Trigonal NiAl5 from first principles

The starting structure is that of Al (Fm-3m), with 1/6 of the Al replaced by Ni in one ordered arrangement.

VASP relaxed the cell in r2SCAN, with PBE PAW potentials (Al, Ni), a 500 eV cutoff, Gaussian smearing of 0.1 eV. That geometry also served for the hybrid HSE06 (VASP). A copy was also relaxed with PBEsol (Quantum ESPRESSO) and the machine-learned potential MACE-MPA-0.

Computing times, on virtual CPUs of a shared Intel Xeon server
Method | k-points | One run
r2SCAN (VASP) | 16×16×3 | not given
r2SCAN (GPAW) | 16×16×3 | 3.5 min on 2 CPUs
PBEsol (Quantum ESPRESSO) | 16×16×3 | not given
rSCAN (GPAW) | 16×16×3 | 7.2 min on 2 CPUs
MS0 (VASP) | 16×16×3 | not given
HSE06 (VASP) | 16×16×4 | not given
MN12-SX (VASP) | 16×16×4 | not given
MACE-MPA-0 | n/a | under 1 s on 1 CPU
PBEsol+DMFT (w2dynamics) | 20×20×4 | not given
One run is the wall time to compute the 6-atom cell from scratch, at fixed geometry with those k-points, plus any analysis of its bands, orbitals and charges, which differs between methods. HSE06 (VASP) takes its exact exchange from every second k-point along each axis. MN12-SX (VASP) takes its exact exchange from every second k-point along each axis. DMFT's k-points and times are for primitive cells, which can have fewer atoms, and one run covers its bands and all the iterations of its loop.

The properties listed below are for a state with no moment on Ni. HSE06 tends to make a metal's bands too wide and its moments too large, so a GGA is often nearer to measurement. The density of states is a broadened average over interpolated bands, and can be 20% or more from the value at the Fermi level itself.

The crystal is trigonal, P-3m1 (No. 164), with a = 2.795 Å, c = 13.003 Å. Its sites are Al 2d (1/3, 2/3, 0.1424), 2d (2/3, 1/3, 0.3212), 1b (0, 0, 1/2); Ni 1a (0, 0, 0).

Property | r2SCAN | HSE06 | PBEsol | MACE-MPA-0
Formation energy (eV/atom) | −0.153 | n/a | −0.149 | −0.151
Volume per atom (Å³) | 14.66 | n/a | 14.82 | 15.17
Bulk modulus (GPa) | 107 | n/a | 98 | 91
Density of states at E_F (states/eV per atom) | 0.37 | 0.30 | 0.39 | n/a
Shear modulus (GPa) | 45 | n/a | 37 | 32
Debye temperature from elasticity (K) | 477 | n/a | 435 | 408

It has no band gap in r2SCAN, and the states at the Fermi level are mainly Ni d and Al p. It has none in HSE06 or MN12-SX either. RPA@r2SCAN in the program VASP has no result, as it didn't converge within the allowed steps. Dynamical mean-field theory (PBEsol+DMFT in w2dynamics; U = 8.5 eV and J = 0.93 eV on Ni d) describes the paramagnet at 600 K. Such results depend on U and J. The paramagnet is a Fermi liquid. It has a mass enhancement of 1.1 and no large unscreened d moment.

At 0 K, MACE-MPA-0 finds no imaginary vibration in a supercell of 24 atoms.